Relaxed structures: Be2Zn2Se3S

In Be2Zn2Se3S, every Zn atom was replaced by Mg or Cd. Each began in the structure of Be2Zn2Se3S, and the atoms and the lattice relaxed within its symmetry.

Be2Zn2Se3S (Cm), relaxed in r2SCAN+D3(BJ):
{"group": "Cm", "cell": {"a": 12.461, "b": 3.734, "c": 6.536, "beta": 99.76}, "sites": [["Be", "2a", 0.2451, 0.5, 0.2364], ["Be", "2a", 0.4913, 0, 0.4842], ["S", "2a", 0.1959, 0, 0.0762], ["Se", "2a", 0.1721, 0.5, 0.5283], ["Se", "2a", 0.4268, 0.5, 0.3157], ["Se", "2a", 0.4395, 0, 0.7893], ["Zn", "2a", 0.0071, 0, 0.003], ["Zn", "2a", 0.2424, 0, 0.7456]]}

Be2Mg2Se3S (Cm), relaxed in PBEsol:
{"group": "Cm", "cell": {"a": 12.772, "b": 3.781, "c": 6.801, "beta": 99.41}, "sites": [["Be", "2a", 0.2459, 0.5, 0.2404], ["Be", "2a", 0.4888, 0, 0.4825], ["Mg", "2a", 0.0097, 0, 0.0125], ["Mg", "2a", 0.2415, 0, 0.7407], ["S", "2a", 0.2031, 0, 0.0845], ["Se", "2a", 0.1654, 0.5, 0.5112], ["Se", "2a", 0.4228, 0.5, 0.3252], ["Se", "2a", 0.443, 0, 0.7816]]}

Be2Cd2Se3S (Cm), relaxed in PBEsol:
{"group": "Cm", "cell": {"a": 12.904, "b": 3.815, "c": 6.903, "beta": 98.88}, "sites": [["Be", "2a", 0.2469, 0.5, 0.2416], ["Be", "2a", 0.4886, 0, 0.4797], ["Cd", "2a", 0.0096, 0, 0.0158], ["Cd", "2a", 0.2402, 0, 0.741], ["S", "2a", 0.2068, 0, 0.0926], ["Se", "2a", 0.1625, 0.5, 0.5034], ["Se", "2a", 0.4219, 0.5, 0.3307], ["Se", "2a", 0.4438, 0, 0.7738]]}

Be2Cd2Se3S (Cm), relaxed in r2SCAN+D3(BJ):
{"group": "Cm", "cell": {"a": 12.923, "b": 3.817, "c": 6.936, "beta": 98.84}, "sites": [["Be", "2a", 0.2471, 0.5, 0.2418], ["Be", "2a", 0.4885, 0, 0.4806], ["Cd", "2a", 0.0095, 0, 0.0171], ["Cd", "2a", 0.24, 0, 0.7401], ["S", "2a", 0.2071, 0, 0.0918], ["Se", "2a", 0.1622, 0.5, 0.5022], ["Se", "2a", 0.4217, 0.5, 0.3311], ["Se", "2a", 0.4441, 0, 0.774]]}

Be2Cd2Se3S (Cm), held on the lattice of Be2Zn2Se3S, relaxed in r2SCAN:
{"group": "Cm", "cell": {"a": 12.53, "b": 3.756, "c": 6.571, "beta": 99.77}, "sites": [["Be", "2a", 0.2461, 0.5, 0.2349], ["Be", "2a", 0.4865, 0, 0.4804], ["Cd", "2a", 0.0121, 0, 0.0275], ["Cd", "2a", 0.2406, 0, 0.7321], ["S", "2a", 0.2105, 0, 0.0901], ["Se", "2a", 0.1592, 0.5, 0.4941], ["Se", "2a", 0.419, 0.5, 0.3388], ["Se", "2a", 0.4461, 0, 0.7808]]}

Be2Cd2Se3S (Cm), held on the lattice of Be2Zn2Se3S, relaxed in PBEsol:
{"group": "Cm", "cell": {"a": 12.452, "b": 3.732, "c": 6.528, "beta": 99.76}, "sites": [["Be", "2a", 0.2457, 0.5, 0.2335], ["Be", "2a", 0.4866, 0, 0.4796], ["Cd", "2a", 0.0122, 0, 0.0283], ["Cd", "2a", 0.2407, 0, 0.7323], ["S", "2a", 0.2106, 0, 0.0903], ["Se", "2a", 0.1593, 0.5, 0.4939], ["Se", "2a", 0.4188, 0.5, 0.3397], ["Se", "2a", 0.4461, 0, 0.781]]}
